Relaxed structures: In3NAs2

In In3NAs2, every As atom was replaced by P or Sb. Each began in the structure of In3NAs2, and the atoms and the lattice relaxed within its symmetry.

In3NAs2 (Immm), unstable to distortion according to a learned potential, relaxed in PBE (VASP):
{"group": "Immm", "cell": {"a": 3.525, "b": 5.493, "c": 12.518}, "sites": [["As", "4i", 0, 0, 0.1726], ["In", "2b", 0, 0.5, 0.5], ["In", "4j", 0, 0.5, 0.1264], ["N", "2c", 0, 0, 0.5]]}

In3NAs2 (Immm), unstable to distortion according to a learned potential, relaxed in SCAN (VASP):
{"group": "Immm", "cell": {"a": 3.495, "b": 5.437, "c": 12.26}, "sites": [["As", "4i", 0, 0, 0.1717], ["In", "2b", 0, 0.5, 0.5], ["In", "4j", 0, 0.5, 0.1273], ["N", "2c", 0, 0, 0.5]]}

In3NP2 (Immm), unstable to distortion according to a learned potential, relaxed in PBE (VASP):
{"group": "Immm", "cell": {"a": 3.6, "b": 5.34, "c": 11.532}, "sites": [["In", "2b", 0, 0.5, 0.5], ["In", "4j", 0, 0.5, 0.1373], ["N", "2c", 0, 0, 0.5], ["P", "4i", 0, 0, 0.1703]]}

In3NSb2 (Immm), unstable to distortion according to a learned potential, relaxed in PBE (VASP):
{"group": "Immm", "cell": {"a": 3.273, "b": 5.306, "c": 16.666}, "sites": [["In", "2b", 0, 0.5, 0.5], ["In", "4j", 0, 0.5, 0.098], ["N", "2c", 0, 0, 0.5], ["Sb", "4i", 0, 0, 0.1796]]}

In3NSb2 (Immm), unstable to distortion according to a learned potential, relaxed in SCAN (VASP):
{"group": "Immm", "cell": {"a": 3.215, "b": 5.3, "c": 16.405}, "sites": [["In", "2b", 0, 0.5, 0.5], ["In", "4j", 0, 0.5, 0.0988], ["N", "2c", 0, 0, 0.5], ["Sb", "4i", 0, 0, 0.1759]]}

In3NSb2 (Immm), held on the lattice of In3NAs2, relaxed in PBE (VASP):
{"group": "Immm", "cell": {"a": 3.525, "b": 5.493, "c": 12.519}, "sites": [["In", "2b", 0, 0.5, 0.5], ["In", "4j", 0, 0.5, 0.1182], ["N", "2c", 0, 0, 0.5], ["Sb", "4i", 0, 0, 0.1837]]}
